Relaxed structures: Cs2LuAgCl6

One point defect at a time was put into Cs2LuAgCl6: Cs-on-Ag antisite; Cs vacancy; Ag-on-Cs antisite. The perfect cell has 40 atoms. Its lattice was held, and the atoms relaxed.

Cs2LuAgCl6 (Fm-3m), relaxed in r2SCAN+D3(BJ):
{"group": "Fm-3m", "cell": {"a": 10.561}, "sites": [["Ag", "4a", 0, 0, 0], ["Cl", "24e", 0, 0, 0.2567], ["Cs", "8c", 0.25, 0.25, 0.25], ["Lu", "4b", 0, 0, 0.5]]}

A neutral Cs-on-Ag antisite in Cs2LuAgCl6 (Fm-3m), 40-atom cell, relaxed in r2SCAN:
{"group": "R3", "cell": {"a": 15.034, "c": 18.413}, "sites": [["Ag", "9b", 0.0013, 0.4989, 0.001], ["Cl", "9b", 0.0104, 0.2647, 0.7466], ["Cl", "9b", 0.02, 0.2305, 0.2287], ["Cl", "9b", 0.0603, 0.2231, 0.9321], ["Cl", "9b", 0.0807, 0.6774, 0.9218], ["Cl", "9b", 0.0808, 0.1622, 0.4212], ["Cl", "9b", 0.1041, 0.6669, 0.4357], ["Cl", "9b", 0.1601, 0.0773, 0.583], ["Cl", "9b", 0.1745, 0.1178, 0.0827], ["Cs", "3a", 0, 0, 0.2467], ["Cs", "3a", 0, 0, 0.7381], ["Cs", "3a", 0, 0, 0.96], ["Cs", "9b", 0.0177, 0.5178, 0.2549], ["Cs", "9b", 0.1693, 0.8198, 0.0862], ["Lu", "3a", 0, 0, 0.5], ["Lu", "9b", 0.1682, 0.3448, 0.8331]]}

A neutral Cs-on-Ag antisite in Cs2LuAgCl6 (Fm-3m), 40-atom cell, relaxed in PBEsol:
{"group": "R3", "cell": {"a": 14.833, "c": 18.166}, "sites": [["Ag", "9b", 0.0017, 0.4979, 0.0002], ["Cl", "9b", 0.0097, 0.2635, 0.7458], ["Cl", "9b", 0.0217, 0.23, 0.2276], ["Cl", "9b", 0.0579, 0.2242, 0.9341], ["Cl", "9b", 0.0793, 0.6772, 0.9231], ["Cl", "9b", 0.0814, 0.1636, 0.4206], ["Cl", "9b", 0.1065, 0.6688, 0.4362], ["Cl", "9b", 0.161, 0.0773, 0.5833], ["Cl", "9b", 0.1742, 0.1194, 0.0825], ["Cs", "3a", 0, 0, 0.2451], ["Cs", "3a", 0, 0, 0.7362], ["Cs", "3a", 0, 0, 0.9591], ["Cs", "9b", 0.0191, 0.5195, 0.2555], ["Cs", "9b", 0.1694, 0.8189, 0.0863], ["Lu", "3a", 0, 0, 0.4994], ["Lu", "9b", 0.1679, 0.3438, 0.8332]]}

A neutral Cs-on-Ag antisite in Cs2LuAgCl6 (Fm-3m), 40-atom cell, relaxed in r2SCAN+D3(BJ):
{"group": "R3", "cell": {"a": 14.936, "c": 18.293}, "sites": [["Ag", "9b", 0.0007, 0.4992, 0.0015], ["Cl", "9b", 0.0098, 0.2644, 0.7467], ["Cl", "9b", 0.0214, 0.2308, 0.2285], ["Cl", "9b", 0.0606, 0.2248, 0.9335], ["Cl", "9b", 0.0803, 0.1627, 0.4209], ["Cl", "9b", 0.0803, 0.6769, 0.9219], ["Cl", "9b", 0.1043, 0.6672, 0.4357], ["Cl", "9b", 0.1606, 0.0774, 0.5833], ["Cl", "9b", 0.1727, 0.1166, 0.0819], ["Cs", "3a", 0, 0, 0.247], ["Cs", "3a", 0, 0, 0.7377], ["Cs", "3a", 0, 0, 0.9556], ["Cs", "9b", 0.0175, 0.5176, 0.2549], ["Cs", "9b", 0.1682, 0.8182, 0.0866], ["Lu", "3a", 0, 0, 0.5], ["Lu", "9b", 0.1684, 0.3458, 0.833]]}

A neutral Cs vacancy in Cs2LuAgCl6 (Fm-3m), 40-atom cell, spin-polarized, relaxed in r2SCAN:
{"group": "P-43m", "cell": {"a": 10.631}, "sites": [["Ag", "4e", 0.247, 0.247, 0.753], ["Cl", "12i", 0.007, 0.2563, 0.2563], ["Cl", "12i", 0.2511, 0.2511, 0.4939], ["Cs", "1b", 0.5, 0.5, 0.5], ["Cs", "3c", 0, 0.5, 0.5], ["Cs", "3d", 0, 0, 0.5], ["Lu", "4e", 0.249, 0.249, 0.249]]}

A neutral Cs vacancy in Cs2LuAgCl6 (Fm-3m), 40-atom cell, spin-polarized, relaxed in PBEsol:
{"group": "P-43m", "cell": {"a": 10.488}, "sites": [["Ag", "4e", 0.2471, 0.2471, 0.7529], ["Cl", "12i", 0.0055, 0.2569, 0.2569], ["Cl", "12i", 0.2511, 0.2511, 0.4953], ["Cs", "1b", 0.5, 0.5, 0.5], ["Cs", "3c", 0, 0.5, 0.5], ["Cs", "3d", 0, 0, 0.5], ["Lu", "4e", 0.249, 0.249, 0.249]]}

A neutral Cs vacancy in Cs2LuAgCl6 (Fm-3m), 40-atom cell, spin-polarized, relaxed in r2SCAN+D3(BJ):
{"group": "P-43m", "cell": {"a": 10.561}, "sites": [["Ag", "4e", 0.2473, 0.2473, 0.7527], ["Cl", "12i", 0.0062, 0.2561, 0.2561], ["Cl", "12i", 0.2511, 0.2511, 0.4945], ["Cs", "1b", 0.5, 0.5, 0.5], ["Cs", "3c", 0, 0.5, 0.5], ["Cs", "3d", 0, 0, 0.5], ["Lu", "4e", 0.2488, 0.2488, 0.2488]]}

A neutral Ag-on-Cs antisite in Cs2LuAgCl6 (Fm-3m), 40-atom cell, relaxed in r2SCAN:
40
Lattice="0 0 10.6309 10.6309 0 0 0 10.6309 0" pbc="T T T"
Lu 10.588 5.323 0.026
Cl 0.261 7.904 0
Ag 0.056 0.042 0.07
Lu 5.343 0.041 0.078
Cl 8.021 5.599 0.091
Cl 4.917 8.125 0.172
Cl 2.806 0.703 0.426
Ag 3.516 3.035 1.42
Cl 5.53 0.111 2.631
Cl 0.012 5.355 2.583
Cs 8.063 2.636 2.729
Cl 4.977 4.901 2.707
Cs 7.991 8.016 2.72
Cs 2.543 7.968 2.794
Cl 10.494 10.544 2.777
Cl 5.288 7.804 5.127
Cl 7.81 5.283 5.161
Lu 5.227 5.215 5.313
Ag 10.584 5.253 5.299
Cl 2.556 10.522 5.329
Ag 5.268 10.581 5.348
Cl 10.574 2.542 5.385
Cl 10.559 8.015 5.375
Lu 10.624 10.608 5.35
Cl 5.329 2.672 5.531
Cl 2.675 5.326 5.467
Cl 8.028 10.587 5.466
Cs 2.588 2.616 7.874
Cs 8.028 2.641 7.891
Cl 5.356 5.408 7.892
Cs 2.617 7.911 7.907
Cs 7.953 7.953 7.912
Cl 0.079 10.594 7.958
Cl 10.529 5.344 8.072
Cl 5.094 10.533 8.146
Cl 5.746 2.615 10.505
Cl 7.881 10.368 10.538
Cl 10.361 2.763 10.595
Cl 2.563 5.061 10.566
Ag 5.346 5.445 10.611

A neutral Ag-on-Cs antisite in Cs2LuAgCl6 (Fm-3m), 40-atom cell, relaxed in PBEsol:
40
Lattice="0 0 10.4884 10.4884 0 0 0 10.4884 0" pbc="T T T"
Lu 10.418 5.267 0.026
Lu 5.278 0.033 0.087
Ag 0.045 0.059 0.075
Cl 7.878 5.594 0.096
Cl 4.782 8.004 0.195
Cl 2.771 0.767 0.428
Ag 3.578 3.043 1.241
Cl 5.485 0.103 2.62
Cl 10.469 5.308 2.565
Cs 7.965 2.592 2.713
Cl 4.894 4.803 2.665
Cs 7.886 7.921 2.706
Cl 10.358 10.388 2.726
Cs 2.486 7.835 2.785
Cl 5.222 7.704 5.049
Cl 7.714 5.202 5.088
Ag 10.437 5.177 5.227
Cl 10.448 2.52 5.304
Lu 5.15 5.135 5.253
Cl 10.402 7.889 5.318
Cl 2.542 10.348 5.272
Ag 5.199 10.431 5.282
Lu 0 10.459 5.283
Cl 2.616 5.264 5.416
Cl 7.911 10.448 5.403
Cl 5.257 2.613 5.496
Cs 7.95 2.607 7.745
Cs 2.543 2.57 7.751
Cl 5.281 5.342 7.813
Cs 2.577 7.8 7.807
Cs 7.833 7.843 7.785
Cl 10.35 5.28 7.947
Cl 0.088 10.464 7.874
Cl 5.01 10.37 8.031
Cl 5.802 2.569 10.35
Cl 2.516 5.001 10.384
Cl 7.789 10.147 10.394
Cl 10.166 2.723 10.455
Ag 5.263 5.383 10.483
Cl 0.291 7.825 10.485

A neutral Ag-on-Cs antisite in Cs2LuAgCl6 (Fm-3m), 40-atom cell, relaxed in r2SCAN+D3(BJ):
40
Lattice="0 0 10.5614 10.5614 0 0 0 10.5614 0" pbc="T T T"
Lu 10.528 5.284 0.025
Ag 0.061 0.034 0.06
Lu 5.304 0.048 0.078
Cl 7.967 5.561 0.103
Cl 4.883 8.068 0.184
Cl 2.769 0.687 0.449
Ag 3.461 2.984 1.478
Cl 5.5 0.135 2.621
Cl 0.039 5.305 2.573
Cs 8.01 2.631 2.7
Cl 4.929 4.855 2.686
Cs 7.936 7.968 2.696
Cl 10.415 10.483 2.746
Cs 2.526 7.918 2.773
Cl 7.767 5.255 5.114
Cl 5.254 7.762 5.081
Cl 10.513 2.538 5.341
Lu 5.193 5.181 5.279
Ag 10.511 5.224 5.266
Cl 10.491 7.959 5.334
Cl 2.55 10.467 5.269
Ag 5.239 10.505 5.318
Lu 10.558 10.544 5.308
Cl 2.65 5.288 5.435
Cl 7.971 10.522 5.437
Cl 5.297 2.647 5.499
Cs 2.577 2.597 7.831
Cs 7.978 2.628 7.839
Cl 5.331 5.383 7.847
Cs 2.602 7.857 7.856
Cs 7.9 7.902 7.861
Cl 0.093 10.524 7.907
Cl 10.454 5.311 8.01
Cl 5.045 10.453 8.086
Cl 5.687 2.611 10.416
Cl 10.292 2.733 10.52
Cl 2.559 5.014 10.489
Ag 5.308 5.411 10.55
Cl 7.834 10.305 10.458
Cl 0.267 7.858 10.56
